Computed properties of Sc3Au2Sn3 (P-62m)

This crystal was built from Sc3Ir2Sn3 (P-62m) by replacing Ir by Au.

r2SCAN: meta-GGA DFT (our DFT code), gave the structure
PBEsol: plane-wave DFT (our DFT code), relaxed for itself
PET-OMat-S: machine-learned potential, relaxed for itself

Computing times, on virtual CPUs of a shared AMD EPYC server
Method | k-points | One run
r2SCAN (our DFT code) | 6×6×12 | 78 s on 1 CPU
r2SCAN (VASP) | 6×6×12 | not given
PBEsol (our DFT code) | 6×6×12 | 62 s on 1 CPU
MS2 (VASP) | 6×6×12 | not given
HSE06 (our DFT code) | 5×5×10 | 85 s on 8 CPUs
PET-OMat-S | n/a | under 1 s on 1 CPU
One run is the wall time to compute the 8-atom cell from scratch, at fixed geometry with those k-points, plus any analysis of its bands, orbitals and charges, which differs between methods.

A machine-learned potential finds that this structure, once disturbed, distorts and gains at least 5 meV per atom. The density of states is a broadened average over interpolated bands, and can be 20% or more from the value at the Fermi level itself.

data_Sc3Au2Sn3
_symmetry_space_group_name_H-M 'P-62m'
_symmetry_Int_Tables_number 189
_cell_length_a 7.626
_cell_length_b 7.626
_cell_length_c 3.388
_cell_angle_alpha 90
_cell_angle_beta 90
_cell_angle_gamma 120
loop_
_atom_site_label
_atom_site_fract_x
_atom_site_fract_y
_atom_site_fract_z
Sc1 0 0.3807 0
Sn1 0 0.7457 0.5
Au1 0.3333 0.6667 0.5

Formation energy (eV/atom): r2SCAN gives −0.708, PBEsol gives −0.735, PET-OMat-S gives −0.684
Volume per atom (Å³): r2SCAN gives 21.33, PBEsol gives 20.73, PET-OMat-S gives 21.72
Bulk modulus (GPa): PBEsol gives 92, PET-OMat-S gives 82
Density of states at E_F (states/eV per atom): r2SCAN gives 0.53, PBEsol gives 0.55
Shear modulus (GPa): PBEsol gives 48, PET-OMat-S gives 38
Debye temperature from elasticity (K): PBEsol gives 280, PET-OMat-S gives 254

It has no band gap in r2SCAN. It has none in HSE06 either. GAM in the program VASP disagrees on the formation energy, giving −0.459 eV/atom.

At 0 K, PBEsol finds no imaginary vibration at the zone centre, though PET-OMat-S finds it unstable, with imaginary vibration in a supercell of 32 atoms (down to 45i cm⁻¹).